Relaxed structures: WCu4

One point defect at a time was put into WCu4: Cu vacancy (next to 8 Cu and 2 W); Cu-on-W antisite (14-fold site); O interstitial. The perfect cell has 30 atoms. Its lattice was held, and the atoms relaxed.

WCu4 (Pm), relaxed in r2SCAN:
{"group": "Pm", "cell": {"a": 6.258, "b": 3.948, "c": 8.392, "beta": 111.89}, "sites": [["Cu", "1a", 0.0769, 0, 0.242], ["Cu", "1a", 0.2871, 0, 0.7694], ["Cu", "1a", 0.4365, 0, 0.5193], ["Cu", "1a", 0.5184, 0, 0.2311], ["Cu", "1a", 0.6819, 0, 0], ["Cu", "1a", 0.8346, 0, 0.7577], ["Cu", "1a", 0.9177, 0, 0.4809], ["Cu", "1b", 0.0518, 0.5, 0.7266], ["Cu", "1b", 0.1752, 0.5, 0.4915], ["Cu", "1b", 0.3251, 0.5, 0.2731], ["Cu", "1b", 0.387, 0.5, 0], ["Cu", "1b", 0.6833, 0.5, 0.5084], ["W", "1b", 0.5637, 0.5, 0.772], ["W", "1b", 0.7921, 0.5, 0.228], ["W", "1b", 0.9643, 0.5, 0.9999]]}

WCu4 (Pm), relaxed in PBEsol:
{"group": "Pm", "cell": {"a": 6.232, "b": 3.93, "c": 8.359, "beta": 111.89}, "sites": [["Cu", "1a", 0.3162, 0, 0.4914], ["Cu", "1a", 0.6132, 0, 0], ["Cu", "1a", 0.6743, 0, 0.7264], ["Cu", "1a", 0.8252, 0, 0.5085], ["Cu", "1a", 0.9478, 0, 0.2734], ["Cu", "1b", 0.083, 0.5, 0.5196], ["Cu", "1b", 0.1644, 0.5, 0.2416], ["Cu", "1b", 0.3168, 0.5, 0], ["Cu", "1b", 0.4846, 0.5, 0.7718], ["Cu", "1b", 0.5631, 0.5, 0.4805], ["Cu", "1b", 0.7127, 0.5, 0.2286], ["Cu", "1b", 0.9229, 0.5, 0.7582], ["W", "1a", 0.0345, 0, 0.9999], ["W", "1a", 0.2085, 0, 0.7713], ["W", "1a", 0.4369, 0, 0.2288]]}

A neutral Cu vacancy (next to 8 Cu and 2 W) in WCu4 (Pm), 30-atom cell, relaxed in r2SCAN:
29
Lattice="5.8355 0 4.5501 -6.6193 0 3.3078 3.1137 -7.7863 0.3106" pbc="T T T"
W 0.177 -0.017 0.736
Cu 2.326 -5.242 0.951
Cu -1.481 -4.115 2.465
Cu -1.363 -7.759 2.599
Cu 0.359 -5.82 2.613
Cu -2.501 -1.493 2.581
Cu 0.03 -2.019 2.725
Cu 1.989 -3.61 2.843
Cu 3.752 -1.493 2.949
Cu 3.004 -6.076 3.058
Cu 4.871 -7.759 3.156
Cu 4.729 -4.115 3.264
W -4.682 -1.794 4.22
Cu -2.462 -3.147 4.441
W -1.658 -5.837 4.521
Cu 0.127 -7.676 4.699
Cu 0.005 -3.654 4.687
W -0.325 -0.289 4.654
Cu 1.38 -5.672 4.824
W 1.731 -1.674 4.859
Cu 3.013 -4.013 4.987
W 4.465 -6.149 5.132
Cu 4.551 -2.148 5.141
Cu 6.574 -7.595 5.342
Cu 6.184 -3.926 5.304
Cu -0.358 -2.019 6.615
Cu -0.058 -5.82 6.791
Cu 2.623 -6.076 6.877
Cu 1.585 -3.61 6.887

A neutral Cu vacancy (next to 8 Cu and 2 W) in WCu4 (Pm), 30-atom cell, relaxed in PBEsol:
29
Lattice="5.8115 0 4.5292 -6.5916 0 3.292 3.1008 -7.7559 0.3093" pbc="T T T"
W 0.171 -0.009 0.732
Cu 2.308 -5.238 0.945
Cu -1.457 -4.097 2.453
Cu -1.363 -7.732 2.586
Cu 0.366 -5.819 2.601
Cu -2.488 -1.489 2.578
Cu 0.035 -2 2.712
Cu 1.972 -3.604 2.831
Cu 3.74 -1.489 2.927
Cu 2.995 -6.049 3.05
Cu 4.845 -7.732 3.142
Cu 4.727 -4.097 3.253
W -4.663 -1.79 4.2
Cu -2.486 -3.171 4.417
W -1.647 -5.804 4.501
W -0.328 -0.273 4.632
Cu 0.127 -7.637 4.677
Cu -0.019 -3.62 4.663
Cu 1.367 -5.626 4.801
W 1.724 -1.678 4.837
Cu 3.015 -3.992 4.966
W 4.463 -6.112 5.11
Cu 4.536 -2.136 5.117
Cu 6.544 -7.577 5.318
Cu 6.167 -3.907 5.28
Cu -0.352 -2 6.586
Cu 2.617 -6.049 6.839
Cu -0.049 -5.819 6.76
Cu 1.571 -3.604 6.852

A neutral Cu-on-W antisite (14-fold site) in WCu4 (Pm), 30-atom cell, relaxed in r2SCAN:
30
Lattice="5.8355 0 4.5501 -6.6193 0 3.3078 3.1137 -7.7863 0.3106" pbc="T T T"
Cu 0.374 -3.787 0.756
Cu 1.897 -5.641 0.908
W 3.297 -7.713 1.048
Cu -4.506 -0.011 2.277
Cu -2.816 -1.877 2.48
Cu -1.353 -4.026 2.557
Cu 0.06 -1.867 2.626
Cu 0.339 -5.989 2.733
Cu 1.715 -3.77 2.874
Cu 1.726 -0.011 2.851
Cu 3.124 -5.87 3.034
Cu 3.423 -1.877 2.986
Cu 4.872 -4.026 3.199
Cu -4.646 -1.865 4.223
Cu -3.145 -3.861 4.373
Cu -2.958 -0.07 4.392
W -1.598 -5.966 4.527
Cu -1.548 -2.12 4.532
Cu 0.016 -3.833 4.688
Cu 1.433 -5.709 4.83
W 1.517 -1.74 4.838
W 2.87 -7.765 4.973
Cu 3.058 -3.984 4.992
Cu 4.521 -2.111 5.138
W 4.678 -6.027 5.153
Cu 6.497 -7.782 5.335
Cu -0.054 -5.989 6.668
Cu -0.348 -1.867 6.719
Cu 1.323 -3.77 6.802
Cu 2.736 -5.87 6.924

A neutral Cu-on-W antisite (14-fold site) in WCu4 (Pm), 30-atom cell, relaxed in PBEsol:
30
Lattice="5.8115 0 4.5292 -6.5916 0 3.292 3.1008 -7.7559 0.3093" pbc="T T T"
Cu 0.373 -3.764 0.753
Cu 1.884 -5.612 0.903
W 3.271 -7.686 1.042
Cu -4.493 -0.01 2.264
Cu -1.345 -4.016 2.546
Cu -2.8 -1.858 2.469
Cu 0.053 -1.855 2.616
Cu 0.348 -5.987 2.723
Cu 1.713 -0.01 2.839
Cu 1.707 -3.754 2.861
Cu 3.109 -5.852 3.018
Cu 3.413 -1.858 2.973
Cu 4.855 -4.016 3.184
Cu -4.628 -1.851 4.203
Cu -3.132 -3.845 4.352
Cu -2.938 -0.065 4.372
W -1.587 -5.942 4.507
Cu -1.541 -2.11 4.511
Cu 0.011 -3.822 4.666
Cu 1.431 -5.682 4.808
W 1.513 -1.744 4.816
W 2.856 -7.733 4.95
Cu 3.049 -3.967 4.969
W 4.664 -5.993 5.13
Cu 4.5 -2.102 5.114
Cu 6.466 -7.752 5.31
Cu -0.043 -5.987 6.637
Cu -0.352 -1.855 6.684
Cu 1.318 -3.754 6.77
Cu 2.723 -5.852 6.893

A neutral O interstitial in WCu4 (Pm), 30-atom cell, relaxed in r2SCAN:
31
Lattice="5.8355 0 4.5501 -6.6193 0 3.3078 3.1137 -7.7863 0.3106" pbc="T T T"
Cu 0.173 -3.88 0.864
Cu 1.736 -5.716 1.02
W 1.818 -1.853 1.028
W 3.311 -7.734 1.177
Cu -1.881 -0.056 2.275
Cu -2.929 -2.15 2.602
Cu -1.392 -4.013 2.745
Cu -1.347 -7.758 2.866
Cu 1.567 -3.733 2.893
Cu -0.03 -1.807 2.874
Cu 3.021 -5.919 3.11
Cu 0.321 -5.738 3.095
Cu 3.311 -2.15 3.097
Cu 4.914 -7.758 3.151
Cu 4.846 -4.013 3.261
Cu 4.274 -0.056 3.625
Cu -3.244 -3.97 4.491
Cu -1.703 -2.123 4.645
W -1.613 -5.847 4.654
Cu 0.171 -7.727 4.832
Cu 0.117 -3.731 4.826
W -0.289 -0.04 4.786
W 1.791 -1.377 4.993
O 3.243 -5.814 5.138
Cu 2.805 -3.845 5.095
W 5.155 -6.53 5.329
Cu 4.499 -2.049 5.263
Cu -0.025 -5.738 6.564
Cu -0.412 -1.807 6.711
Cu 1.156 -3.733 7.008
Cu 2.624 -5.919 7.083

A neutral O interstitial in WCu4 (Pm), 30-atom cell, relaxed in PBEsol:
31
Lattice="5.8115 0 4.5292 -6.5916 0 3.292 3.1008 -7.7559 0.3093" pbc="T T T"
Cu 0.175 -3.86 0.86
Cu 1.73 -5.695 1.015
W 1.821 -1.849 1.024
W 3.297 -7.71 1.172
Cu -1.893 -0.052 2.232
Cu -2.908 -2.143 2.592
Cu -1.384 -4.011 2.724
Cu -1.351 -7.724 2.844
Cu 1.568 -3.715 2.878
Cu -0.03 -1.797 2.859
Cu 4.882 -7.724 3.143
Cu 3.011 -5.898 3.095
Cu 0.334 -5.716 3.097
Cu 3.306 -2.143 3.083
Cu 4.826 -4.011 3.254
Cu 4.23 -0.052 3.636
Cu -3.225 -3.954 4.47
W -1.606 -5.823 4.632
Cu -1.685 -2.121 4.624
Cu 0.172 -7.704 4.809
Cu 0.126 -3.719 4.805
W -0.294 -0.034 4.763
W 1.783 -1.382 4.97
O 3.207 -5.788 5.112
Cu 2.795 -3.831 5.071
Cu 4.479 -2.04 5.239
W 5.124 -6.472 5.303
Cu -0.008 -5.716 6.52
Cu -0.412 -1.797 6.681
Cu 1.159 -3.715 6.979
Cu 2.616 -5.898 7.051
